Relaxed structures: Sc2HgS2Te2

In Sc2HgS2Te2, every S atom was replaced by O or Se. Each began in the structure of Sc2HgS2Te2, and the atoms and the lattice relaxed within its symmetry.

Sc2HgS2Te2 (R3m), unstable to distortion according to a learned potential, relaxed in PBE+D3(BJ) (VASP):
{"group": "R3m", "cell": {"a": 4.113, "c": 40.488}, "sites": [["Hg", "3a", 0, 0, 0.3955], ["S", "3a", 0, 0, 0.0442], ["S", "3a", 0, 0, 0.4644], ["Sc", "3a", 0, 0, 0.1556], ["Sc", "3a", 0, 0, 0.9349], ["Te", "3a", 0, 0, 0.3035], ["Te", "3a", 0, 0, 0.8673]]}

Sc2HgSe2Te2 (R3m), held on the lattice of Sc2HgS2Te2, relaxed in PBE+D3(BJ) (VASP):
{"group": "R3m", "cell": {"a": 4.113, "c": 40.484}, "sites": [["Hg", "3a", 0, 0, 0.6039], ["Sc", "3a", 0, 0, 0.0634], ["Sc", "3a", 0, 0, 0.8406], ["Se", "3a", 0, 0, 0.537], ["Se", "3a", 0, 0, 0.9626], ["Te", "3a", 0, 0, 0.1309], ["Te", "3a", 0, 0, 0.6961]]}
